Relaxed structures: AgNCO

In AgNCO, every Ag atom was replaced by Na or Cu. Each began in the structure of AgNCO, and the atoms and the lattice relaxed within its symmetry.

AgNCO (Cm), relaxed in r2SCAN+rVV10:
{"group": "Cm", "cell": {"a": 6.277, "b": 12.558, "c": 5.552, "beta": 92.26}, "sites": [["Ag", "4b", 0.1155, 0.1226, 0.9464], ["Ag", "4b", 0.1175, 0.3618, 0.0193], ["C", "2a", 0.454, 0.5, 0.3651], ["C", "2a", 0.4678, 0, 0.6023], ["C", "4b", 0.2951, 0.2528, 0.5283], ["N", "2a", 0.4629, 0.5, 0.1487], ["N", "2a", 0.4658, 0, 0.8189], ["N", "4b", 0.2528, 0.2433, 0.7341], ["O", "2a", 0.436, 0.5, 0.5768], ["O", "2a", 0.4634, 0, 0.387], ["O", "4b", 0.3441, 0.2651, 0.3225]]}

NaNCO (Cm), relaxed in r2SCAN+rVV10:
{"group": "Cm", "cell": {"a": 6.497, "b": 12.383, "c": 5.333, "beta": 93.0}, "sites": [["C", "2a", 0.2043, 0, 0.3489], ["C", "2a", 0.2156, 0.5, 0.6568], ["C", "4b", 0.061, 0.264, 0.4864], ["N", "2a", 0.1486, 0, 0.1318], ["N", "2a", 0.1531, 0.5, 0.8629], ["N", "4b", 0.0213, 0.2828, 0.271], ["Na", "4b", 0.3362, 0.3741, 0.1255], ["Na", "4b", 0.3532, 0.1265, 0.9004], ["O", "2a", 0.2568, 0, 0.5681], ["O", "2a", 0.2782, 0.5, 0.4488], ["O", "4b", 0.0999, 0.2461, 0.708]]}

NaNCO (Cm), relaxed in rVV10:
{"group": "Cm", "cell": {"a": 6.555, "b": 12.517, "c": 5.375, "beta": 93.31}, "sites": [["C", "2a", 0.0346, 0, 0.3446], ["C", "2a", 0.046, 0.5, 0.6491], ["C", "4b", 0.1884, 0.2362, 0.5143], ["N", "2a", 0.096, 0, 0.1385], ["N", "2a", 0.1003, 0.5, 0.8669], ["N", "4b", 0.2273, 0.2184, 0.7306], ["Na", "4b", 0.3975, 0.1267, 0.0978], ["Na", "4b", 0.4143, 0.3742, 0.8755], ["O", "2a", 0.473, 0.5, 0.5533], ["O", "2a", 0.4946, 0, 0.4286], ["O", "4b", 0.1502, 0.2533, 0.2914]]}

CuNCO (Cm), relaxed in rVV10:
{"group": "Cm", "cell": {"a": 6.571, "b": 11.697, "c": 5.573, "beta": 91.8}, "sites": [["C", "2a", 0.2452, 0.5, 0.3003], ["C", "2a", 0.2579, 0, 0.6646], ["C", "4b", 0.0139, 0.2526, 0.4892], ["Cu", "4b", 0.0684, 0.3483, 0.0097], ["Cu", "4b", 0.1436, 0.1204, 0.0789], ["N", "2a", 0.1788, 0.5, 0.0916], ["N", "2a", 0.1993, 0, 0.8697], ["N", "4b", 0.0621, 0.2346, 0.2864], ["O", "2a", 0.3105, 0.5, 0.5023], ["O", "2a", 0.3173, 0, 0.4654], ["O", "4b", 0.4574, 0.2261, 0.6889]]}

NaNCO (Cm), held on the lattice of AgNCO, relaxed in r2SCAN+rVV10:
{"group": "Cm", "cell": {"a": 6.278, "b": 12.556, "c": 5.553, "beta": 92.39}, "sites": [["C", "2a", 0.2847, 0.5, 0.3684], ["C", "2a", 0.2876, 0, 0.6677], ["C", "4b", 0.4437, 0.2411, 0.4647], ["N", "2a", 0.3331, 0.5, 0.1624], ["N", "2a", 0.3336, 0, 0.8782], ["N", "4b", 0.4685, 0.226, 0.2563], ["Na", "4b", 0.1483, 0.3674, 0.9074], ["Na", "4b", 0.159, 0.119, 0.1394], ["O", "2a", 0.24, 0.5, 0.577], ["O", "2a", 0.2447, 0, 0.4549], ["O", "4b", 0.4187, 0.2557, 0.6779]]}

NaNCO (Cm), held on the lattice of AgNCO, relaxed in rVV10:
{"group": "Cm", "cell": {"a": 6.394, "b": 13.028, "c": 5.666, "beta": 91.56}, "sites": [["C", "2a", 0.4667, 0.5, 0.3256], ["C", "2a", 0.4673, 0, 0.6304], ["C", "4b", 0.3019, 0.263, 0.5431], ["N", "2a", 0.4194, 0, 0.8348], ["N", "2a", 0.4228, 0.5, 0.118], ["N", "4b", 0.2803, 0.2743, 0.7514], ["Na", "4b", 0.09, 0.1179, 0.8504], ["Na", "4b", 0.105, 0.3687, 0.0904], ["O", "2a", 0.0083, 0, 0.5362], ["O", "2a", 0.0122, 0.5, 0.4231], ["O", "4b", 0.3245, 0.2518, 0.3305]]}
